Relaxed structures: Zr6VSb2

In Zr6VSb2, one Sb atom in 6 was replaced by Si, In or Pb. All runs used one cell of 27 atoms, in which the atoms and the lattice relaxed.

Zr6VSb2 (P31m), relaxed in r2SCAN:
{"group": "P31m", "cell": {"a": 7.764, "c": 3.768}, "sites": [["Sb", "2b", "1/3", "2/3", 0.4997], ["V", "1a", 0, 0, 0.0006], ["Zr", "3c", 0, 0.4012, 0], ["Zr", "3c", 0, 0.7581, 0.5]]}

Zr6VSb2 (P31m), relaxed in PBEsol:
{"group": "P31m", "cell": {"a": 7.71, "c": 3.686}, "sites": [["Sb", "2b", "1/3", "2/3", 0.4997], ["V", "1a", 0, 0, 0.0007], ["Zr", "3c", 0, 0.4012, 0], ["Zr", "3c", 0, 0.7562, 0.5]]}

Zr6VSb2 (P31m), relaxed in r2SCAN+rVV10:
{"group": "P31m", "cell": {"a": 7.742, "c": 3.754}, "sites": [["Sb", "2b", "1/3", "2/3", 0.4998], ["V", "1a", 0, 0, 0.0003], ["Zr", "3c", 0, 0.4013, 0.9999], ["Zr", "3c", 0, 0.7579, 0.5001]]}

Zr6VSb2 (P31m), relaxed in HSE03:
{"group": "P31m", "cell": {"a": 7.743, "c": 3.754}, "sites": [["Sb", "2b", "1/3", "2/3", 0.5002], ["V", "1a", 0, 0, 0.9995], ["Zr", "3c", 0, 0.2414, 0.5], ["Zr", "3c", 0, 0.5985, 0]]}

Zr6VSb2 (P31m), relaxed in HSE06:
{"group": "P31m", "cell": {"a": 7.738, "c": 3.753}, "sites": [["Sb", "2b", "1/3", "2/3", 0.5002], ["V", "1a", 0, 0, 0.9996], ["Zr", "3c", 0, 0.2412, 0.5], ["Zr", "3c", 0, 0.5985, 0]]}

Si substituting for Sb in Zr6VSb2 (P31m), 1 in 6, relaxed in r2SCAN:
{"group": "R3", "cell": {"a": 13.337, "c": 11.333}, "sites": [["Sb", "3a", 0, 0, 0.1665], ["Sb", "3a", 0, 0, 0.8336], ["Sb", "9b", 0.0012, 0.6669, 0.8335], ["Si", "3a", 0, 0, 0.5005], ["V", "9b", 0.0022, 0.3354, 0.9997], ["Zr", "9b", 0.0626, 0.8698, 0.3392], ["Zr", "9b", 0.0628, 0.8697, 0.6616], ["Zr", "9b", 0.0668, 0.8666, 0.9995], ["Zr", "9b", 0.1603, 0.4133, 0.8314], ["Zr", "9b", 0.1605, 0.4128, 0.5005], ["Zr", "9b", 0.1657, 0.4213, 0.1677]]}

Si substituting for Sb in Zr6VSb2 (P31m), 1 in 6, relaxed in PBEsol:
{"group": "R3", "cell": {"a": 13.254, "c": 11.071}, "sites": [["Sb", "3a", 0, 0, 0.5003], ["Sb", "3a", 0, 0, 0.8332], ["Sb", "9b", 0.0012, 0.667, 0.5001], ["Si", "3a", 0, 0, 0.1669], ["V", "9b", 0.0003, 0.3319, 0.9997], ["Zr", "9b", 0.0627, 0.8695, 0.0053], ["Zr", "9b", 0.0629, 0.8696, 0.3287], ["Zr", "9b", 0.0668, 0.8667, 0.6663], ["Zr", "9b", 0.1615, 0.4141, 0.4984], ["Zr", "9b", 0.162, 0.4136, 0.1674], ["Zr", "9b", 0.167, 0.4217, 0.8339]]}

Si substituting for Sb in Zr6VSb2 (P31m), 1 in 6, relaxed in r2SCAN+rVV10:
{"group": "R3", "cell": {"a": 13.302, "c": 11.288}, "sites": [["Sb", "3a", 0, 0, 0.1664], ["Sb", "3a", 0, 0, 0.8336], ["Sb", "9b", 0.0012, 0.6669, 0.8335], ["Si", "3a", 0, 0, 0.5004], ["V", "9b", 0.0002, 0.3314, 0.3331], ["Zr", "9b", 0.0626, 0.8695, 0.3389], ["Zr", "9b", 0.0628, 0.8696, 0.6619], ["Zr", "9b", 0.0668, 0.8666, 0.9996], ["Zr", "9b", 0.1604, 0.4134, 0.8314], ["Zr", "9b", 0.1607, 0.4129, 0.5008], ["Zr", "9b", 0.1659, 0.4212, 0.1675]]}

Si substituting for Sb in Zr6VSb2 (P31m), 1 in 6, relaxed in HSE03:
{"group": "R3", "cell": {"a": 13.3, "c": 11.298}, "sites": [["Sb", "3a", 0, 0, 0.1664], ["Sb", "3a", 0, 0, 0.8335], ["Sb", "9b", 0.001, 0.6668, 0.8335], ["Si", "3a", 0, 0, 0.5006], ["V", "9b", 0.0025, 0.3355, 0.9997], ["Zr", "9b", 0.0625, 0.8697, 0.3393], ["Zr", "9b", 0.0625, 0.8694, 0.6617], ["Zr", "9b", 0.0668, 0.8667, 0.9994], ["Zr", "9b", 0.1601, 0.4127, 0.5007], ["Zr", "9b", 0.1602, 0.4131, 0.8313], ["Zr", "9b", 0.165, 0.4208, 0.1676]]}

Si substituting for Sb in Zr6VSb2 (P31m), 1 in 6, relaxed in HSE06:
{"group": "R3", "cell": {"a": 13.29, "c": 11.298}, "sites": [["Sb", "3a", 0, 0, 0.1664], ["Sb", "3a", 0, 0, 0.8334], ["Sb", "9b", 0.0001, 0.6676, 0.1668], ["Si", "3a", 0, 0, 0.5006], ["V", "9b", 0.003, 0.3355, 0.9997], ["Zr", "9b", 0.0624, 0.8691, 0.6616], ["Zr", "9b", 0.0625, 0.8699, 0.3395], ["Zr", "9b", 0.067, 0.8668, 0.9994], ["Zr", "9b", 0.1598, 0.4125, 0.5006], ["Zr", "9b", 0.1603, 0.4129, 0.8312], ["Zr", "9b", 0.1648, 0.4208, 0.1678]]}

In substituting for Sb in Zr6VSb2 (P31m), 1 in 6, relaxed in r2SCAN:
{"group": "R3", "cell": {"a": 13.44, "c": 11.356}, "sites": [["In", "3a", 0, 0, 0.4999], ["Sb", "3a", 0, 0, 0.1701], ["Sb", "3a", 0, 0, 0.83], ["Sb", "9b", 0.0004, 0.6669, 0.8334], ["V", "9b", 0.0012, 0.334, 0.3332], ["Zr", "9b", 0.0659, 0.8675, 0.9999], ["Zr", "9b", 0.0682, 0.8656, 0.6676], ["Zr", "9b", 0.0683, 0.8652, 0.3326], ["Zr", "9b", 0.1606, 0.4142, 0.8328], ["Zr", "9b", 0.1615, 0.4144, 0.5005], ["Zr", "9b", 0.1619, 0.4154, 0.1666]]}

In substituting for Sb in Zr6VSb2 (P31m), 1 in 6, relaxed in PBEsol:
{"group": "R3", "cell": {"a": 13.387, "c": 11.035}, "sites": [["In", "3a", 0, 0, 0.4997], ["Sb", "3a", 0, 0, 0.1712], ["Sb", "3a", 0, 0, 0.8291], ["Sb", "9b", 0.0003, 0.6669, 0.8334], ["V", "9b", 0.0011, 0.3339, 0.3332], ["Zr", "9b", 0.0659, 0.8676, 0], ["Zr", "9b", 0.0689, 0.8654, 0.6675], ["Zr", "9b", 0.0694, 0.8651, 0.3327], ["Zr", "9b", 0.1625, 0.415, 0.8331], ["Zr", "9b", 0.1629, 0.4154, 0.5004], ["Zr", "9b", 0.1633, 0.4156, 0.1664]]}

In substituting for Sb in Zr6VSb2 (P31m), 1 in 6, relaxed in r2SCAN+rVV10:
{"group": "R3", "cell": {"a": 13.407, "c": 11.307}, "sites": [["In", "3a", 0, 0, 0.4998], ["Sb", "3a", 0, 0, 0.17], ["Sb", "3a", 0, 0, 0.8303], ["Sb", "9b", 0.0003, 0.6669, 0.8333], ["V", "9b", 0.001, 0.3338, 0.3333], ["Zr", "9b", 0.066, 0.8676, 0.9999], ["Zr", "9b", 0.0681, 0.8658, 0.6676], ["Zr", "9b", 0.0683, 0.8654, 0.3325], ["Zr", "9b", 0.1608, 0.4143, 0.8328], ["Zr", "9b", 0.1616, 0.4145, 0.5005], ["Zr", "9b", 0.1622, 0.4156, 0.1666]]}

In substituting for Sb in Zr6VSb2 (P31m), 1 in 6, relaxed in HSE03:
{"group": "R3", "cell": {"a": 13.399, "c": 11.337}, "sites": [["In", "3a", 0, 0, 0.1662], ["Sb", "3a", 0, 0, 0.4972], ["Sb", "3a", 0, 0, 0.8368], ["Sb", "9b", 0, 0.6663, 0.1667], ["V", "9b", 0.0017, 0.3346, 0.9998], ["Zr", "9b", 0.0657, 0.8675, 0.6668], ["Zr", "9b", 0.0683, 0.8649, 0.9988], ["Zr", "9b", 0.0684, 0.8658, 0.3346], ["Zr", "9b", 0.16, 0.4142, 0.4995], ["Zr", "9b", 0.1613, 0.4145, 0.1673], ["Zr", "9b", 0.1614, 0.4149, 0.8331]]}

In substituting for Sb in Zr6VSb2 (P31m), 1 in 6, relaxed in HSE06:
{"group": "R3", "cell": {"a": 13.38, "c": 11.359}, "sites": [["In", "3a", 0, 0, 0.166], ["Sb", "3a", 0, 0, 0.4974], ["Sb", "3a", 0, 0, 0.8367], ["Sb", "9b", 0.0006, 0.6672, 0.5], ["V", "9b", 0.002, 0.3353, 0.9999], ["Zr", "9b", 0.0656, 0.8676, 0.6669], ["Zr", "9b", 0.0681, 0.8648, 0.9986], ["Zr", "9b", 0.0684, 0.8659, 0.3347], ["Zr", "9b", 0.1595, 0.4141, 0.4996], ["Zr", "9b", 0.1613, 0.4144, 0.1671], ["Zr", "9b", 0.1614, 0.4148, 0.8331]]}

Pb substituting for Sb in Zr6VSb2 (P31m), 1 in 6, relaxed in r2SCAN:
{"group": "R3", "cell": {"a": 13.456, "c": 11.363}, "sites": [["Pb", "3a", 0, 0, 0.1666], ["Sb", "3a", 0, 0, 0.4989], ["Sb", "3a", 0, 0, 0.8348], ["Sb", "9b", 0, 0.6663, 0.8334], ["V", "9b", 0.0014, 0.3345, 0.9998], ["Zr", "9b", 0.0657, 0.8666, 0.6668], ["Zr", "9b", 0.0679, 0.8655, 0.3352], ["Zr", "9b", 0.0679, 0.8652, 0.9981], ["Zr", "9b", 0.1603, 0.4127, 0.8326], ["Zr", "9b", 0.1611, 0.4142, 0.5], ["Zr", "9b", 0.1613, 0.4145, 0.1673]]}

Pb substituting for Sb in Zr6VSb2 (P31m), 1 in 6, relaxed in PBEsol:
{"group": "R3", "cell": {"a": 13.373, "c": 11.1}, "sites": [["Pb", "3a", 0, 0, 0.1667], ["Sb", "3a", 0, 0, 0.4984], ["Sb", "3a", 0, 0, 0.8351], ["Sb", "9b", 0.0001, 0.6663, 0.8334], ["V", "9b", 0.0012, 0.3341, 0.9998], ["Zr", "9b", 0.0656, 0.8667, 0.6667], ["Zr", "9b", 0.0682, 0.8652, 0.3353], ["Zr", "9b", 0.0683, 0.8651, 0.9982], ["Zr", "9b", 0.1615, 0.4133, 0.8328], ["Zr", "9b", 0.1625, 0.4148, 0.5], ["Zr", "9b", 0.1626, 0.4151, 0.1671]]}

Pb substituting for Sb in Zr6VSb2 (P31m), 1 in 6, relaxed in r2SCAN+rVV10:
{"group": "R3", "cell": {"a": 13.42, "c": 11.314}, "sites": [["Pb", "3a", 0, 0, 0.5], ["Sb", "3a", 0, 0, 0.1681], ["Sb", "3a", 0, 0, 0.8321], ["Sb", "9b", 0.0001, 0.6663, 0.1667], ["V", "9b", 0.001, 0.3342, 0.3332], ["Zr", "9b", 0.0657, 0.8666, 0.0001], ["Zr", "9b", 0.0678, 0.8655, 0.6685], ["Zr", "9b", 0.0678, 0.8652, 0.3315], ["Zr", "9b", 0.1605, 0.4129, 0.1661], ["Zr", "9b", 0.1613, 0.4143, 0.8332], ["Zr", "9b", 0.1615, 0.4145, 0.5004]]}

Pb substituting for Sb in Zr6VSb2 (P31m), 1 in 6, relaxed in HSE03:
{"group": "R3", "cell": {"a": 13.416, "c": 11.331}, "sites": [["Pb", "3a", 0, 0, 0.1665], ["Sb", "3a", 0, 0, 0.4991], ["Sb", "3a", 0, 0, 0.8348], ["Sb", "9b", 0.0005, 0.667, 0.1668], ["V", "9b", 0.0018, 0.3349, 0.9998], ["Zr", "9b", 0.0652, 0.8664, 0.6669], ["Zr", "9b", 0.0677, 0.8649, 0.9978], ["Zr", "9b", 0.0679, 0.8656, 0.3355], ["Zr", "9b", 0.1599, 0.4124, 0.8326], ["Zr", "9b", 0.1606, 0.4142, 0.4999], ["Zr", "9b", 0.1611, 0.4144, 0.1673]]}

Pb substituting for Sb in Zr6VSb2 (P31m), 1 in 6, relaxed in HSE06:
{"group": "R3", "cell": {"a": 13.403, "c": 11.332}, "sites": [["Pb", "3a", 0, 0, 0.4997], ["Sb", "3a", 0, 0, 0.1682], ["Sb", "3a", 0, 0, 0.8326], ["Sb", "9b", 0.0005, 0.6669, 0.5001], ["V", "9b", 0.0022, 0.3354, 0.3331], ["Zr", "9b", 0.0651, 0.8663, 0.0004], ["Zr", "9b", 0.0676, 0.8648, 0.331], ["Zr", "9b", 0.068, 0.8658, 0.6689], ["Zr", "9b", 0.1599, 0.4122, 0.1659], ["Zr", "9b", 0.1602, 0.4142, 0.8332], ["Zr", "9b", 0.1611, 0.4144, 0.5006]]}
